Relaxed structures: WRuAl3

In WRuAl3, every Ru atom was replaced by Ni or Ir. Each began in the structure of WRuAl3, and the atoms and the lattice relaxed within its symmetry.

WNiAl3 (I4mm), unstable to distortion according to a learned potential, relaxed in PBE (VASP):
{"group": "I4mm", "cell": {"a": 3.14, "c": 14.438}, "sites": [["Al", "2a", 0, 0, 0.2011], ["Al", "2a", 0, 0, 0.8091], ["Al", "2a", 0, 0, 0.9948], ["Ni", "2a", 0, 0, 0.3933], ["W", "2a", 0, 0, 0.6018]]}

WIrAl3 (I4mm), unstable to distortion according to a learned potential, relaxed in r2SCAN (VASP):
{"group": "I4mm", "cell": {"a": 3.121, "c": 14.724}, "sites": [["Al", "2a", 0, 0, 0.1996], ["Al", "2a", 0, 0, 0.804], ["Al", "2a", 0, 0, 0.9991], ["Ir", "2a", 0, 0, 0.3937], ["W", "2a", 0, 0, 0.6034]]}

WNiAl3 (I4mm), held on the lattice of WRuAl3, relaxed in PBE (VASP):
{"group": "I4mm", "cell": {"a": 3.123, "c": 14.937}, "sites": [["Al", "2a", 0, 0, 0.2013], ["Al", "2a", 0, 0, 0.8108], ["Al", "2a", 0, 0, 0.9936], ["Ni", "2a", 0, 0, 0.3928], ["W", "2a", 0, 0, 0.6016]]}
